Relaxed structures from a DFT study of interstitial As in Y2O3 (Ia-3)

They can include metastable forms and reference structures, such as a clean host or a free molecule. Learned potentials proposed many of the starting structures, and made any amorphous part.

A periodic cell (AsO48Y32, charge +2, net moment 1 μB), relaxed in HSE06:
81
Lattice="0 0 -10.6087 0 10.6087 0 10.6087 0 0" pbc="T T T"
Y 5.363 0.019 -10.586
Y 5.29 5.294 -10.594
Y 0.028 5.362 -10.596
Y 2.7 3.065 -10.542
Y 7.855 7.489 -10.527
As 0.829 0.83 -9.785
O 3.916 1.407 -9.581
O 6.811 3.937 -9.565
O 1.495 6.771 -9.537
O 9.04 9.146 -9.511
O 9.665 1.456 -9.276
O 1.034 3.915 -9.208
O 6.296 6.751 -9.18
O 4.263 9.153 -9.216
O 1.338 9.666 -9.16
O 6.77 1.076 -9.12
O 3.931 4.271 -9.097
O 9.229 6.339 -9.087
Y 5.353 2.673 -8.293
Y 10.585 7.947 -8.268
Y 3.065 0.072 -7.915
Y 7.616 5.293 -7.918
Y 2.321 5.352 -7.942
Y 8.317 10.6 -7.915
Y 5.309 7.972 -7.592
Y 0.072 2.7 -7.55
O 9.254 4.256 -6.783
O 3.945 6.369 -6.778
O 6.707 9.579 -6.786
O 1.406 1.034 -6.699
O 4.271 1.518 -6.684
O 6.37 3.837 -6.67
O 1.049 6.81 -6.677
O 9.576 9.13 -6.616
O 9.153 1.399 -6.352
O 3.831 9.254 -6.358
O 1.518 3.931 -6.344
O 6.818 6.71 -6.324
Y 0.019 0.028 -5.252
Y 5.294 0.021 -5.325
Y 2.673 2.321 -5.262
Y 7.971 3.023 -5.305
Y 0.021 5.289 -5.32
Y 5.322 5.322 -5.293
Y 2.697 7.615 -5.321
Y 7.952 8.3 -5.281
O 6.751 1.435 -4.319
O 9.146 6.681 -4.269
O 1.527 9.229 -4.276
O 3.836 3.945 -4.245
O 9.579 3.828 -3.908
O 1.435 6.295 -3.863
O 4.291 6.818 -3.904
O 6.345 9.146 -3.933
O 3.937 1.049 -3.804
O 1.077 1.494 -3.844
O 6.71 4.291 -3.796
O 9.286 9.585 -3.592
Y 0.088 7.854 -3.126
Y 5.293 2.697 -2.999
Y 7.488 0.087 -2.76
Y 8.3 5.333 -2.662
Y 2.347 10.584 -2.668
Y 3.023 5.309 -2.643
Y 10.6 2.7 -2.297
Y 5.333 7.951 -2.314
O 9.146 1.103 -1.575
O 1.399 4.262 -1.461
O 6.681 6.346 -1.468
O 1.103 9.04 -1.468
O 3.998 9.576 -1.484
O 6.339 1.527 -1.385
O 4.256 3.831 -1.361
O 9.586 7.022 -1.329
O 9.13 3.998 -1.038
O 3.828 6.707 -1.035
O 7.022 9.286 -1.029
O 1.456 1.338 -0.949
Y 9.809 9.809 -0.806
Y 7.947 2.346 -0.03
Y 2.699 8.317 -0.014

A periodic cell (AsO48Y32, charge +1), relaxed in HSE06:
81
Lattice="0 0 -10.6087 0 10.6087 0 10.6087 0 0" pbc="T T T"
Y 5.362 0.026 -10.586
Y 5.276 5.285 -10.585
Y 0.029 5.363 -10.589
Y 2.692 8.325 -10.596
Y 2.671 3.03 -10.539
Y 7.846 7.481 -10.516
As 0.724 0.719 -9.895
O 3.924 1.407 -9.574
O 6.806 3.94 -9.561
O 1.499 6.749 -9.547
O 9.027 9.147 -9.507
O 9.55 1.582 -9.189
O 1.04 3.926 -9.207
O 6.29 6.747 -9.173
O 4.3 9.152 -9.225
O 6.745 1.066 -9.115
O 3.935 4.268 -9.082
O 9.223 6.339 -9.087
O 1.421 9.559 -9.04
Y 5.345 2.668 -8.292
Y 10.605 7.961 -8.263
Y 8.325 0.02 -7.924
Y 3.032 0.075 -7.945
Y 2.322 5.347 -7.946
Y 7.618 5.288 -7.916
Y 0.074 2.67 -7.585
Y 5.311 7.984 -7.589
O 9.254 4.258 -6.782
O 3.951 6.372 -6.778
O 6.71 9.587 -6.783
O 1.407 1.04 -6.691
O 4.267 1.532 -6.68
O 6.372 3.835 -6.664
O 1.053 6.807 -6.674
O 9.577 9.133 -6.617
O 3.83 9.254 -6.357
O 9.152 1.389 -6.312
O 1.533 3.935 -6.347
O 6.823 6.711 -6.318
Y 0.025 0.029 -5.252
Y 5.284 0.029 -5.34
Y 2.667 2.322 -5.269
Y 7.984 3.025 -5.302
Y 0.03 5.275 -5.33
Y 5.322 5.322 -5.292
Y 2.698 7.618 -5.324
Y 7.957 8.308 -5.287
O 6.746 1.44 -4.323
O 9.15 6.678 -4.273
O 1.526 9.223 -4.276
O 3.836 3.95 -4.242
O 1.067 1.499 -3.867
O 9.588 3.831 -3.904
O 1.44 6.291 -3.867
O 4.297 6.823 -3.903
O 6.341 9.15 -3.937
O 3.94 1.052 -3.809
O 6.711 4.295 -3.791
O 9.278 9.576 -3.602
Y 0.097 7.848 -3.132
Y 5.288 2.697 -2.995
Y 7.482 0.097 -2.768
Y 8.307 5.328 -2.658
Y 2.352 10.605 -2.652
Y 3.026 5.312 -2.632
Y 0.02 2.691 -2.289
Y 5.331 7.957 -2.307
O 9.147 1.108 -1.589
O 1.39 4.302 -1.462
O 6.679 6.341 -1.464
O 1.109 9.025 -1.467
O 3.999 9.574 -1.482
O 6.339 1.526 -1.391
O 4.258 3.832 -1.36
O 9.575 7.014 -1.335
O 1.584 1.421 -1.059
O 9.134 3.999 -1.038
O 3.831 6.71 -1.028
O 7.013 9.278 -1.038
Y 9.783 9.783 -0.833
Y 7.964 2.352 -0.008

A periodic cell (AsO48Y32, net moment 1 μB), relaxed in HSE06:
81
Lattice="0 0 -10.6087 0 10.6087 0 10.6087 0 0" pbc="T T T"
Y 2.635 2.984 -10.596
O 3.873 1.396 -9.597
O 6.76 3.95 -9.568
O 1.476 6.637 -9.579
O 9.095 9.245 -9.568
O 9.351 1.667 -9.284
O 4.294 9.093 -9.253
O 1.354 9.355 -9.315
O 1.034 3.822 -9.234
O 6.345 6.792 -9.231
O 6.622 1.026 -9.122
O 3.913 4.263 -9.119
O 9.205 6.321 -9.127
Y 5.324 2.689 -8.318
Y 10.54 7.877 -8.258
Y 8.264 0 -7.958
Y 2.297 5.304 -7.957
Y 7.588 5.305 -7.957
As 0.765 10.598 -7.955
Y 3.366 0.005 -7.95
Y 10.544 2.723 -7.658
Y 5.322 7.924 -7.597
O 9.207 4.285 -6.79
O 3.912 6.348 -6.796
O 6.622 9.586 -6.792
O 4.303 1.521 -6.656
O 6.347 3.82 -6.685
O 1.032 6.784 -6.682
O 1.376 1.251 -6.614
O 9.351 8.945 -6.634
O 9.103 1.365 -6.346
O 1.477 3.97 -6.335
O 6.761 6.662 -6.347
O 3.876 9.216 -6.312
Y 7.951 2.999 -5.302
Y 5.283 5.3 -5.304
Y 10.6 5.31 -5.294
Y 2.634 7.626 -5.32
Y 7.89 8.252 -5.265
Y 10.549 10.546 -5.258
Y 5.324 0.005 -5.249
Y 2.644 2.354 -5.238
O 1.467 9.225 -4.263
O 6.8 1.39 -4.247
O 3.811 3.947 -4.237
O 9.098 6.668 -4.237
O 1.017 1.472 -3.891
O 9.553 3.813 -3.933
O 4.249 6.8 -3.935
O 6.316 9.139 -3.892
O 3.912 1.071 -3.794
O 6.672 4.262 -3.818
O 1.374 6.355 -3.812
O 9.206 9.543 -3.786
Y 5.297 2.665 -2.992
Y 10.593 7.943 -2.991
Y 2.279 0 -2.652
Y 7.603 0 -2.652
Y 2.984 5.305 -2.653
Y 8.286 5.305 -2.654
Y 10.591 2.665 -2.316
Y 5.295 7.945 -2.314
O 9.204 1.067 -1.522
O 1.373 4.255 -1.496
O 6.671 6.348 -1.49
O 3.91 9.54 -1.509
O 6.312 1.469 -1.413
O 4.25 3.811 -1.372
O 9.553 6.796 -1.373
O 1.017 9.138 -1.419
O 9.097 3.942 -1.07
O 3.81 6.664 -1.069
O 6.797 9.22 -1.057
O 1.466 1.384 -1.043
Y 2.642 8.256 -0.068
Y 5.321 10.604 -0.053
Y 10.545 0.064 -0.044
Y 7.888 2.359 -0.043
Y 5.282 5.311 -0.003
Y 10.6 5.296 -0.013
Y 7.949 7.61 -0.005

A periodic cell (AsO48Y32, charge -1), relaxed in HSE06:
81
Lattice="0 0 -10.6087 0 10.6087 0 10.6087 0 0" pbc="T T T"
Y 0.018 0.121 -10.559
Y 2.776 3.003 -10.557
Y 5.369 5.303 -10.58
Y 8.039 7.636 -10.598
O 4.012 1.39 -9.599
O 6.866 3.937 -9.55
O 9.226 9.254 -9.58
O 1.545 6.757 -9.537
O 6.795 0.948 -9.325
O 9.445 1.764 -9.304
O 1.14 3.916 -9.274
O 4.409 9.064 -9.286
O 6.435 6.8 -9.237
O 3.994 4.302 -9.112
O 9.312 6.374 -9.097
O 1.607 9.609 -9.059
Y 5.577 2.551 -8.186
Y 0.001 7.995 -8.207
Y 2.394 5.333 -7.959
Y 3.413 10.569 -8.013
Y 7.633 5.358 -7.948
Y 8.292 0.149 -7.846
As 0.794 0.211 -7.766
Y 10.535 2.899 -7.775
Y 5.404 7.922 -7.59
O 9.233 4.341 -6.791
O 3.965 6.371 -6.766
O 6.772 9.415 -6.826
O 6.905 1.467 -6.739
O 4.128 1.552 -6.689
O 6.335 4.023 -6.711
O 1.114 6.797 -6.659
O 9.476 8.963 -6.517
O 1.517 3.867 -6.398
O 9.629 1.441 -6.309
O 6.825 6.674 -6.311
O 3.993 9.243 -6.344
Y 5.598 0.174 -5.436
Y 7.935 2.906 -5.429
Y 0.054 5.296 -5.272
Y 5.353 5.326 -5.292
Y 2.737 7.664 -5.31
Y 2.74 2.371 -5.232
Y 7.946 8.219 -5.238
Y 10.584 10.458 -5.121
O 3.843 3.944 -4.242
O 9.2 6.65 -4.214
O 1.566 9.209 -4.178
O 6.955 1.418 -4.084
O 1.137 1.452 -3.956
O 9.657 3.808 -3.928
O 4.308 6.823 -3.91
O 6.404 9.187 -3.919
O 4.026 1.1 -3.824
O 6.739 4.254 -3.847
O 1.456 6.346 -3.801
O 9.284 9.484 -3.696
Y 5.389 2.659 -2.984
Y 0.086 7.916 -2.926
Y 8.355 5.275 -2.676
Y 2.407 0.02 -2.638
Y 3.07 5.324 -2.629
Y 7.682 10.601 -2.613
Y 0.077 2.685 -2.318
Y 5.38 7.967 -2.327
O 9.322 1.071 -1.501
O 1.467 4.282 -1.488
O 6.747 6.344 -1.503
O 3.984 9.539 -1.523
O 6.375 1.479 -1.417
O 4.342 3.831 -1.369
O 9.623 6.8 -1.361
O 1.1 9.157 -1.314
O 9.21 3.963 -1.077
O 6.87 9.199 -1.066
O 1.581 1.408 -1.039
O 3.873 6.696 -1.031
Y 5.415 0 -0.073
Y 7.953 2.37 -0.08
Y 0.083 5.359 -0.019
Y 2.738 8.301 -0.015

A periodic cell (AsO48Y32, charge -2, net moment 1 μB), relaxed in HSE06:
81
Lattice="0 0 -10.6087 0 10.6087 0 10.6087 0 0" pbc="T T T"
Y 5.379 5.287 -10.592
Y 0.078 5.353 -10.602
Y 8.063 7.65 -10.58
Y 0.103 0.114 -10.469
Y 2.762 2.998 -10.54
O 4.031 1.38 -9.643
O 6.878 3.923 -9.555
O 1.571 6.698 -9.56
O 9.246 9.282 -9.549
O 6.803 0.928 -9.33
O 9.457 1.733 -9.256
O 4.454 9.011 -9.341
O 1.109 3.896 -9.244
O 6.45 6.784 -9.244
O 1.633 9.469 -9.208
O 3.989 4.298 -9.113
O 9.326 6.402 -9.085
Y 5.562 2.536 -8.199
Y 0.075 8.071 -8.219
Y 3.433 10.514 -8.084
Y 2.38 5.327 -7.955
Y 7.641 5.358 -7.951
Y 8.299 0.173 -7.81
Y 10.51 2.882 -7.706
As 0.979 0.423 -7.561
Y 5.414 7.907 -7.6
O 9.212 4.368 -6.755
O 3.959 6.37 -6.774
O 6.78 9.408 -6.837
O 4.132 1.518 -6.73
O 6.844 1.47 -6.748
O 6.307 4.034 -6.729
O 1.117 6.814 -6.658
O 9.498 9.023 -6.539
O 1.5 3.903 -6.37
O 4.012 9.218 -6.368
O 6.829 6.673 -6.31
O 9.425 1.508 -6.169
Y 5.574 0.168 -5.456
Y 7.882 2.917 -5.419
Y 2.707 2.319 -5.298
Y 0.045 5.309 -5.263
Y 5.332 5.326 -5.298
Y 2.727 7.688 -5.319
Y 7.963 8.237 -5.26
Y 10.544 10.542 -5.124
O 3.824 3.924 -4.266
O 9.187 6.663 -4.212
O 1.548 9.226 -4.194
O 6.914 1.416 -4.08
O 4.007 1.083 -3.855
O 1.126 1.476 -3.928
O 9.653 3.831 -3.897
O 4.3 6.823 -3.923
O 6.412 9.176 -3.933
O 6.708 4.27 -3.822
O 1.452 6.358 -3.795
O 9.268 9.486 -3.704
Y 5.359 2.647 -2.992
Y 0.08 7.94 -2.938
Y 8.359 5.277 -2.664
Y 2.394 0.018 -2.647
Y 7.691 -0.001 -2.62
Y 3.062 5.304 -2.645
Y 0.074 2.68 -2.298
Y 5.396 7.952 -2.342
O 3.999 9.527 -1.559
O 9.336 1.059 -1.476
O 1.463 4.282 -1.472
O 6.763 6.347 -1.489
O 6.385 1.485 -1.42
O 4.329 3.812 -1.37
O 9.63 6.804 -1.355
O 1.105 9.161 -1.358
O 9.202 3.957 -1.057
O 3.905 6.655 -1.07
O 6.893 9.195 -1.081
O 1.594 1.411 -1.033
Y 7.976 2.336 -0.065
Y 2.739 8.268 -0.06
Y 5.43 10.595 -0.096

A periodic cell (AsO48Y32, charge -3), relaxed in HSE06:
81
Lattice="0 0 -10.6087 0 10.6087 0 10.6087 0 0" pbc="T T T"
Y 0.077 5.347 -10.583
Y 5.385 5.272 -10.6
Y 8.083 7.658 -10.57
Y 2.75 2.993 -10.518
Y 0.172 0.113 -10.397
O 4.04 1.366 -9.672
O 6.887 3.911 -9.558
O 1.595 6.651 -9.579
O 9.264 9.296 -9.532
O 4.472 8.959 -9.388
O 6.806 0.908 -9.338
O 6.463 6.771 -9.25
O 1.641 9.372 -9.309
O 9.467 1.706 -9.225
O 1.089 3.888 -9.224
O 3.989 4.292 -9.11
O 9.334 6.412 -9.076
Y 5.547 2.521 -8.207
Y 0.126 8.116 -8.224
Y 3.419 10.47 -8.135
Y 2.371 5.324 -7.949
Y 7.643 5.355 -7.949
Y 8.298 0.184 -7.79
Y 10.494 2.865 -7.652
Y 5.416 7.899 -7.613
As 1.139 0.623 -7.374
O 4.154 1.495 -6.755
O 6.815 1.477 -6.76
O 3.958 6.371 -6.782
O 6.781 9.403 -6.848
O 6.28 4.043 -6.74
O 9.186 4.387 -6.716
O 1.12 6.834 -6.657
O 9.513 9.063 -6.56
O 4.024 9.199 -6.389
O 1.497 3.96 -6.341
O 6.83 6.676 -6.311
O 9.304 1.517 -6.101
Y 5.554 0.169 -5.477
Y 2.669 2.279 -5.359
Y 7.838 2.932 -5.412
Y 0.04 5.321 -5.256
Y 5.314 5.329 -5.301
Y 2.722 7.707 -5.324
Y 7.977 8.256 -5.275
Y 10.531 0.003 -5.141
O 3.822 3.922 -4.274
O 9.173 6.673 -4.209
O 1.545 9.234 -4.197
O 6.88 1.417 -4.079
O 3.992 1.071 -3.877
O 1.12 1.494 -3.888
O 9.652 3.844 -3.876
O 4.294 6.828 -3.932
O 6.415 9.169 -3.943
O 6.689 4.282 -3.805
O 1.447 6.367 -3.787
O 9.254 9.489 -3.711
Y 5.33 2.637 -3.001
Y 0.074 7.964 -2.949
Y 2.382 0.02 -2.655
Y 3.055 5.285 -2.659
Y 8.364 5.279 -2.656
Y 7.694 0.005 -2.628
Y 5.409 7.941 -2.353
Y 0.071 2.674 -2.281
O 4.011 9.517 -1.59
O 9.338 1.056 -1.463
O 1.46 4.28 -1.462
O 6.776 6.345 -1.479
O 6.385 1.485 -1.421
O 4.319 3.794 -1.366
O 9.637 6.807 -1.351
O 1.108 9.166 -1.392
O 3.932 6.62 -1.102
O 6.908 9.191 -1.092
O 1.601 1.414 -1.017
O 9.193 3.954 -1.041
Y 7.989 2.308 -0.054
Y 2.74 8.235 -0.106
Y 5.433 10.579 -0.108

A periodic cell (AsO48Y32, charge +5), relaxed in DD-RSH-CAM:
81
Lattice="0 0 -10.6087 0 10.6087 0 10.6087 0 0" pbc="T T T"
O 3.819 1.394 -9.561
O 6.774 3.982 -9.615
O 1.463 6.67 -9.532
O 4.154 9.12 -9.262
O 9.532 1.463 -9.242
O 1.058 3.803 -9.225
O 3.931 4.291 -9.162
O 8.656 9.078 -9.218
O 6.651 1.149 -9.12
O 6.694 7.256 -9.079
O 1.321 9.614 -9.138
O 9.08 6.693 -8.654
Y 5.249 2.68 -8.309
Y 0.28 7.946 -8.215
Y 2.976 0.055 -7.973
Y 8.216 0.278 -7.965
As 7.957 7.955 -7.955
Y 7.696 5.024 -7.946
Y 2.328 5.247 -7.939
Y 5.024 7.965 -7.697
Y 0.055 2.622 -7.603
O 6.833 9.217 -7.256
O 1.373 1.012 -6.75
O 9.262 4.152 -6.791
O 3.983 6.297 -6.774
O 9.219 8.656 -6.832
O 4.245 1.499 -6.687
O 6.38 3.839 -6.67
O 7.256 6.832 -6.693
O 1.15 6.79 -6.649
O 1.485 3.908 -6.351
O 3.84 9.241 -6.38
O 9.138 1.32 -6.297
Y 2.64 2.315 -5.301
Y 0.012 5.29 -5.291
Y 0.056 0.073 -5.191
Y 5.192 0.055 -5.23
Y 7.973 2.975 -5.247
Y 5.23 5.191 -5.248
Y 2.68 7.604 -5.248
Y 7.965 8.215 -5.024
O 6.75 1.372 -4.291
O 3.826 3.91 -4.26
O 9.121 6.649 -4.153
O 1.499 9.225 -4.245
O 6.297 9.137 -3.983
O 1.045 1.476 -3.91
O 9.562 3.818 -3.908
O 4.291 6.75 -3.931
O 3.91 1.044 -3.826
O 6.687 4.245 -3.804
O 1.395 6.35 -3.819
O 9.242 9.531 -3.84
Y 5.302 2.639 -2.988
Y 0.056 7.939 -2.975
Y 7.604 0.054 -2.681
Y 2.987 5.301 -2.664
Y 2.316 0.001 -2.639
Y 8.308 5.248 -2.623
Y 0.002 2.663 -2.316
Y 5.247 7.972 -2.328
O 9.225 1.057 -1.499
O 1.393 4.258 -1.477
O 6.67 6.38 -1.463
O 3.909 9.561 -1.484
O 6.351 1.484 -1.395
O 4.259 3.826 -1.394
O 1.012 9.162 -1.372
O 9.615 6.774 -1.32
O 6.791 9.261 -1.15
O 3.804 6.686 -1.058
O 1.477 1.393 -1.044
O 9.162 3.93 -1.012
Y 7.947 7.696 -0.279
Y 0.073 0.111 -0.055
Y 7.939 2.327 -0.056
Y 0.112 5.247 -0.074
Y 5.247 5.229 -0.112
Y 2.623 8.307 -0.055
Y 5.292 0.012 -0.012
Y 2.664 2.987 -0.002

A periodic cell (AsO48Y32, charge +4, net moment 1 μB), relaxed in DD-RSH-CAM:
81
Lattice="0 0 -10.6087 0 10.6087 0 10.6087 0 0" pbc="T T T"
Y 0.05 0.001 -10.573
Y 5.291 0.007 -10.59
Y 7.947 2.33 -10.565
Y 2.709 3.027 -10.596
Y 0.03 5.329 -10.565
Y 5.325 5.32 -10.6
Y 2.695 8.29 -10.584
O 3.858 1.411 -9.574
O 6.813 3.925 -9.565
O 1.512 6.692 -9.554
O 9.129 9.233 -9.604
O 1.077 3.822 -9.204
O 6.372 6.796 -9.217
O 4.279 9.133 -9.228
O 6.707 1.043 -9.136
O 9.547 1.462 -9.112
O 3.942 4.274 -9.124
O 9.235 6.345 -9.133
O 1.386 9.589 -9.054
Y 0.013 7.897 -8.379
Y 5.336 2.689 -8.327
Y 8.264 10.512 -8.068
Y 3.105 0.025 -8.024
Y 2.356 5.336 -7.969
Y 7.619 5.325 -7.984
Y 0.084 2.728 -7.622
Y 5.309 7.951 -7.631
O 1.498 1.098 -6.84
O 9.232 4.221 -6.772
O 3.954 6.367 -6.787
O 9.548 9.08 -6.772
O 6.68 9.574 -6.789
O 4.33 1.517 -6.688
O 6.336 3.883 -6.702
O 1.057 6.866 -6.66
O 6.823 6.717 -6.351
O 1.515 3.965 -6.346
O 3.78 9.26 -6.331
O 9.373 1.313 -5.908
Y 0.515 10.131 -5.789
Y 2.794 2.382 -5.408
Y 7.917 8.299 -5.359
Y 7.845 3.184 -5.307
Y 0.035 5.348 -5.326
Y 5.316 5.355 -5.304
Y 2.748 7.541 -5.286
Y 5.298 10.594 -5.31
O 6.87 1.403 -4.269
O 3.861 3.939 -4.268
As 9.527 1.117 -4.196
O 9.183 6.808 -4.213
O 1.565 9.149 -4.214
O 0.63 1.273 -3.999
O 9.332 10.014 -4.04
O 9.604 3.777 -3.909
O 4.3 6.788 -3.901
O 6.424 9.149 -3.897
O 3.838 1.099 -3.849
O 6.711 4.301 -3.823
O 1.413 6.316 -3.795
Y 5.291 2.699 -2.981
Y 0.133 7.852 -2.93
Y 3.051 5.31 -2.623
Y 8.316 5.355 -2.612
Y 2.347 10.562 -2.583
Y 7.464 0.004 -2.509
Y 5.321 7.936 -2.284
Y 0.031 2.801 -2.128
O 9.242 1.042 -1.533
O 6.721 6.356 -1.479
O 3.929 9.569 -1.489
O 6.345 1.489 -1.377
O 4.29 3.833 -1.387
O 1.427 4.31 -1.43
O 9.603 6.785 -1.373
O 1.072 9.131 -1.346
O 1.497 1.414 -1.09
O 9.156 3.935 -1.01
O 3.849 6.704 -1.037
O 6.763 9.218 -1.001
Y 7.958 7.594 -0.002

A periodic cell (AsO48Y32, charge +3), relaxed in DD-RSH-CAM:
81
Lattice="0 0 -10.6087 0 10.6087 0 10.6087 0 0" pbc="T T T"
Y 0.027 0.018 -10.564
Y 5.311 0.012 -10.602
Y 0.024 5.319 -10.585
Y 5.324 5.323 -10.598
Y 2.693 8.296 -10.589
Y 7.958 2.314 -10.54
O 3.863 1.413 -9.592
O 1.514 6.679 -9.57
O 9.126 9.232 -9.582
O 6.801 3.931 -9.543
O 1.067 3.821 -9.205
O 6.374 6.798 -9.209
O 4.296 9.132 -9.241
O 6.704 1.041 -9.116
O 9.547 1.467 -9.077
O 3.934 4.271 -9.122
O 9.232 6.328 -9.137
O 1.396 9.572 -9.039
Y 0.011 7.886 -8.393
Y 5.332 2.69 -8.31
Y 3.118 0.026 -8.034
Y 2.35 5.329 -7.967
Y 7.622 5.311 -7.963
Y 8.282 10.525 -8.024
Y 0.075 2.714 -7.606
Y 5.315 7.953 -7.624
O 1.511 1.094 -6.879
O 3.966 6.35 -6.789
O 9.551 9.042 -6.787
O 6.675 9.58 -6.78
O 4.306 1.519 -6.689
O 6.361 3.858 -6.671
O 9.226 4.204 -6.749
O 1.073 6.882 -6.671
O 1.504 3.969 -6.34
O 6.824 6.715 -6.342
O 3.765 9.249 -6.348
O 9.409 1.219 -5.994
Y 0.56 10.085 -5.834
Y 2.749 2.361 -5.393
Y 7.93 8.315 -5.352
Y 5.289 0.011 -5.293
Y 5.326 5.334 -5.299
Y 0.019 5.357 -5.301
Y 2.759 7.528 -5.285
Y 7.869 3.148 -5.234
As 9.589 1.06 -4.253
O 6.711 1.43 -4.278
O 3.84 3.941 -4.27
O 9.178 6.843 -4.213
O 1.605 9.134 -4.217
O 0.722 1.239 -4.096
O 9.431 9.927 -4.076
O 9.612 3.935 -3.881
O 4.318 6.783 -3.898
O 6.443 9.171 -3.893
O 3.804 1.098 -3.843
O 6.71 4.303 -3.803
O 1.414 6.339 -3.792
Y 5.266 2.688 -2.998
Y 0.119 7.897 -2.949
Y 3.037 5.312 -2.622
Y 8.331 5.381 -2.623
Y 2.33 10.571 -2.598
Y 7.497 0.078 -2.535
Y 5.335 7.958 -2.288
Y 10.568 2.776 -2.162
O 1.397 4.285 -1.454
O 6.714 6.378 -1.467
O 3.929 9.578 -1.49
O 9.216 1.033 -1.376
O 6.343 1.509 -1.375
O 4.268 3.844 -1.38
O 9.605 6.805 -1.37
O 1.066 9.14 -1.342
O 1.475 1.419 -1.108
O 9.136 3.937 -1.009
O 3.847 6.712 -1.04
O 6.788 9.248 -1.027
Y 2.687 3.023 0
Y 7.956 7.609 0.001

A periodic cell (AsO48Y32, charge +2, net moment 1 μB), relaxed in DD-RSH-CAM:
81
Lattice="0 0 -10.6087 0 10.6087 0 10.6087 0 0" pbc="T T T"
Y 5.369 0.017 -10.584
Y 5.286 5.288 -10.593
Y 0.03 5.369 -10.597
Y 2.695 3.065 -10.53
Y 7.851 7.486 -10.531
As 0.827 0.827 -9.788
O 3.939 1.413 -9.58
O 6.808 3.932 -9.561
O 1.489 6.788 -9.534
O 9.043 9.138 -9.514
O 9.69 1.439 -9.281
O 1.035 3.94 -9.202
O 6.295 6.746 -9.179
O 4.253 9.161 -9.215
O 1.333 9.69 -9.177
O 6.788 1.08 -9.125
O 3.925 4.269 -9.097
O 9.227 6.341 -9.093
Y 5.357 2.674 -8.299
Y 10.579 7.943 -8.272
Y 3.066 0.085 -7.92
Y 7.614 5.299 -7.918
Y 2.315 5.358 -7.94
Y 8.323 10.595 -7.913
Y 5.307 7.976 -7.59
Y 0.085 2.695 -7.549
O 9.253 4.251 -6.784
O 3.939 6.377 -6.771
O 6.712 9.578 -6.781
O 1.412 1.034 -6.675
O 4.269 1.516 -6.689
O 6.377 3.843 -6.675
O 1.054 6.809 -6.682
O 9.577 9.137 -6.623
O 9.161 1.4 -6.361
O 3.831 9.253 -6.363
O 1.517 3.925 -6.345
O 6.808 6.715 -6.326
Y 5.289 0.021 -5.328
Y 2.675 2.315 -5.257
Y 7.976 3.024 -5.307
Y 0.022 5.286 -5.326
Y 5.32 5.32 -5.294
Y 2.697 7.614 -5.315
Y 7.952 8.301 -5.286
Y 0.017 0.03 -5.245
O 6.747 1.435 -4.319
O 9.15 6.677 -4.27
O 1.521 9.226 -4.273
O 3.843 3.939 -4.237
O 9.579 3.833 -3.903
O 1.435 6.295 -3.868
O 4.289 6.809 -3.899
O 6.345 9.149 -3.937
O 3.933 1.054 -3.806
O 1.08 1.489 -3.827
O 6.715 4.289 -3.806
O 9.279 9.576 -3.602
Y 0.083 7.852 -3.128
Y 5.3 2.697 -3
Y 7.486 0.083 -2.762
Y 8.302 5.328 -2.662
Y 2.343 10.579 -2.672
Y 3.025 5.307 -2.639
Y 10.594 2.701 -2.291
Y 5.329 7.952 -2.313
O 9.138 1.101 -1.572
O 1.4 4.253 -1.454
O 6.677 6.344 -1.465
O 1.101 9.043 -1.477
O 3.992 9.577 -1.478
O 6.341 1.521 -1.388
O 4.251 3.831 -1.362
O 9.576 7.012 -1.335
O 9.137 3.992 -1.038
O 3.833 6.712 -1.036
O 7.012 9.279 -1.038
O 1.439 1.332 -0.925
Y 9.823 9.822 -0.792
Y 7.943 2.343 -0.036
Y 2.702 8.323 -0.02

A periodic cell (AsO48Y32, charge +1), relaxed in DD-RSH-CAM:
81
Lattice="0 0 -10.6087 0 10.6087 0 10.6087 0 0" pbc="T T T"
Y 5.364 0.021 -10.585
Y 5.278 5.282 -10.586
Y 0.03 5.364 -10.593
Y 2.692 8.328 -10.601
Y 2.663 3.028 -10.53
Y 7.85 7.479 -10.52
As 0.723 0.719 -9.895
O 3.942 1.413 -9.574
O 6.802 3.934 -9.554
O 1.492 6.757 -9.545
O 9.033 9.141 -9.51
O 9.555 1.575 -9.186
O 1.04 3.943 -9.202
O 6.298 6.739 -9.17
O 4.292 9.156 -9.221
O 6.753 1.068 -9.121
O 3.933 4.265 -9.088
O 9.221 6.338 -9.096
O 1.423 9.567 -9.048
Y 5.347 2.668 -8.294
Y 10.603 7.96 -8.268
Y 3.029 0.085 -7.952
Y 8.328 0.017 -7.923
Y 2.32 5.346 -7.946
Y 7.622 5.29 -7.914
Y 0.083 2.662 -7.587
Y 5.313 7.986 -7.588
O 9.255 4.249 -6.778
O 3.948 6.378 -6.771
O 6.714 9.584 -6.775
O 1.412 1.04 -6.672
O 4.266 1.525 -6.682
O 6.379 3.844 -6.666
O 1.059 6.802 -6.681
O 9.573 9.139 -6.624
O 3.837 9.255 -6.365
O 9.157 1.394 -6.319
O 1.525 3.933 -6.348
O 6.816 6.717 -6.323
Y 0.021 0.03 -5.25
Y 5.284 0.028 -5.337
Y 2.668 2.32 -5.268
Y 7.986 3.026 -5.301
Y 0.028 5.277 -5.332
Y 5.325 5.325 -5.289
Y 2.7 7.621 -5.325
Y 7.957 8.314 -5.284
O 6.739 1.445 -4.316
O 9.156 6.68 -4.274
O 1.518 9.22 -4.278
O 3.844 3.948 -4.236
O 1.07 1.493 -3.859
O 9.585 3.838 -3.9
O 1.445 6.297 -3.876
O 4.292 6.815 -3.897
O 6.34 9.156 -3.933
O 3.934 1.06 -3.813
O 6.718 4.293 -3.798
O 9.272 9.571 -3.608
Y 0.095 7.848 -3.137
Y 5.29 2.7 -2.994
Y 7.478 0.096 -2.765
Y 8.315 5.331 -2.657
Y 2.348 10.602 -2.657
Y 3.026 5.313 -2.628
Y 0.015 2.691 -2.286
Y 5.331 7.957 -2.3
O 9.141 1.104 -1.581
O 1.393 4.292 -1.457
O 6.681 6.34 -1.457
O 1.104 9.034 -1.475
O 3.99 9.572 -1.476
O 6.336 1.517 -1.394
O 4.249 3.836 -1.36
O 9.572 7.007 -1.342
O 1.576 1.422 -1.054
O 9.139 3.99 -1.041
O 3.838 6.713 -1.029
O 7.006 9.272 -1.044
Y 9.783 9.783 -0.83
Y 7.959 2.347 -0.01
